Relaxed structures: MgMnAu2

Films of MgMnAu2 with (110) faces were cut to different thicknesses. Each has the bulk's composition, and bare surfaces. The in-plane lattice was held at the bulk's, and all atoms relaxed.

MgMnAu2 (P4/mmm), spin-polarized, relaxed in r2SCAN (VASP):
{"group": "P4/mmm", "cell": {"a": 3.249, "c": 6.436}, "sites": [["Au", "2h", 0.5, 0.5, 0.2565], ["Mg", "1a", 0, 0, 0], ["Mn", "1b", 0, 0, 0.5]]}

The (110) surface of MgMnAu2 (P4/mmm), 4.5 Å film, spin-polarized, relaxed in PBEsol (our DFT code):
8
Lattice="6.5479 0 0 0 4.4896 0 0 0 15.2672" pbc="T T F"
Mg 0 2.245 6.324
Au 1.626 0 6.634
Au 4.922 0 6.634
Mn 3.274 2.245 6.55
Au 1.626 2.245 8.633
Au 4.922 2.245 8.633
Mn 3.274 0 8.717
Mg 0 0 8.943

The (110) surface of MgMnAu2 (P4/mmm), 4.5 Å film, spin-polarized, relaxed in r2SCAN (VASP):
8
Lattice="6.4448 0 0 0 4.5925 0 0 0 15.2672" pbc="T T F"
Mg 0 2.296 6.358
Mn 3.222 2.296 6.549
Au 1.571 0 6.576
Au 4.874 0 6.576
Mn 3.222 0 8.718
Au 1.571 2.296 8.691
Au 4.874 2.296 8.691
Mg 0 0 8.91

The (110) surface of MgMnAu2 (P4/mmm), 6.8 Å film, spin-polarized, relaxed in PBEsol (our DFT code):
12
Lattice="6.5479 0 0 0 4.4896 0 0 0 17.5343" pbc="T T F"
Mg 0 2.245 6.382
Au 1.707 0 6.63
Au 4.841 0 6.63
Mn 3.274 2.245 6.574
Mg 0 0 8.767
Mn 3.274 0 8.767
Au 1.665 2.245 8.767
Au 4.883 2.245 8.767
Au 1.707 0 10.904
Au 4.841 0 10.904
Mn 3.274 2.245 10.96
Mg 0 2.245 11.153

The (110) surface of MgMnAu2 (P4/mmm), 6.8 Å film, spin-polarized, relaxed in r2SCAN (VASP):
12
Lattice="6.4448 0 0 0 4.5925 0 0 0 17.5343" pbc="T T F"
Mg 0 2.296 6.377
Mn 3.222 2.296 6.521
Au 1.629 0 6.566
Au 4.815 0 6.566
Mg 0 0 8.767
Mn 3.222 0 8.767
Au 1.604 2.296 8.767
Au 4.841 2.296 8.767
Au 1.629 0 10.968
Au 4.815 0 10.968
Mn 3.222 2.296 11.013
Mg 0 2.296 11.157

The (110) surface of MgMnAu2 (P4/mmm), 9.1 Å film, spin-polarized, relaxed in PBEsol (our DFT code):
16
Lattice="6.5479 0 0 0 4.4896 0 0 0 19.8015" pbc="T T F"
Mg 0 2.245 6.398
Au 1.726 0 6.639
Au 4.822 0 6.639
Mn 3.274 2.245 6.551
Mg 0 0 8.775
Mn 3.274 0 8.817
Au 1.696 2.245 8.78
Au 4.852 2.245 8.78
Au 1.696 0 11.022
Au 4.852 0 11.022
Mg 0 2.245 11.027
Mn 3.274 2.245 10.984
Au 1.726 2.245 13.163
Au 4.822 2.245 13.163
Mn 3.274 0 13.25
Mg 0 0 13.404

The (110) surface of MgMnAu2 (P4/mmm), 9.1 Å film, spin-polarized, relaxed in r2SCAN (VASP):
16
Lattice="6.4448 0 0 0 4.5925 0 0 0 19.8015" pbc="T T F"
Mg 0 2.296 6.366
Au 1.64 0 6.541
Au 4.805 0 6.541
Mn 3.222 2.296 6.482
Mg 0 0 8.742
Mn 3.222 0 8.776
Au 1.625 2.296 8.767
Au 4.82 2.296 8.767
Au 1.625 0 11.034
Au 4.82 0 11.034
Mn 3.222 2.296 11.026
Mg 0 2.296 11.059
Mn 3.222 0 13.319
Au 1.64 2.296 13.26
Au 4.805 2.296 13.26
Mg 0 0 13.436

The (110) surface of MgMnAu2 (P4/mmm), 11.3 Å film, spin-polarized, relaxed in PBEsol (our DFT code):
20
Lattice="6.5479 0 0 0 4.4896 0 0 0 22.0687" pbc="T T F"
Mg 0 2.245 6.421
Au 1.706 0 6.642
Au 4.842 0 6.642
Mn 3.274 2.245 6.564
Mg 0 0 8.804
Mn 3.274 0 8.786
Au 1.7 2.245 8.79
Au 4.848 2.245 8.79
Au 1.749 0 11.034
Au 4.799 0 11.034
Mg 0 2.245 11.034
Mn 3.274 2.245 11.034
Mg 0 0 13.264
Mn 3.274 0 13.282
Au 1.7 2.245 13.279
Au 4.848 2.245 13.279
Au 1.706 0 15.427
Au 4.842 0 15.427
Mn 3.274 2.245 15.505
Mg 0 2.245 15.648

The (110) surface of MgMnAu2 (P4/mmm), 11.3 Å film, spin-polarized, relaxed in r2SCAN (VASP):
20
Lattice="6.4448 0 0 0 4.5925 0 0 0 22.0687" pbc="T T F"
Mg 0 2.296 6.355
Au 1.634 0 6.536
Au 4.811 0 6.536
Mn 3.222 2.296 6.474
Mg 0 0 8.747
Mn 3.222 0 8.744
Au 1.624 2.296 8.748
Au 4.821 2.296 8.748
Au 1.66 0 11.034
Au 4.785 0 11.034
Mg 0 2.296 11.034
Mn 3.222 2.296 11.034
Mg 0 0 13.321
Mn 3.222 0 13.325
Au 1.624 2.296 13.321
Au 4.821 2.296 13.321
Au 1.634 0 15.532
Au 4.811 0 15.532
Mn 3.222 2.296 15.594
Mg 0 2.296 15.714
